Relaxed structures: GeBi2Te4

Sheets with different numbers of (0001) layers were taken from layered GeBi2Te4, stacked as in the bulk. Each sheet stands free in vacuum, and its atoms and in-plane lattice relaxed.

GeBi2Te4 (R-3m), relaxed in rev-vdW-DF2 (Quantum ESPRESSO):
{"group": "R-3m", "cell": {"a": 4.359, "c": 41.438}, "sites": [["Bi", "6c", 0, 0, 0.4237], ["Ge", "3a", 0, 0, 0], ["Te", "6c", 0, 0, 0.1329], ["Te", "6c", 0, 0, 0.2933]]}
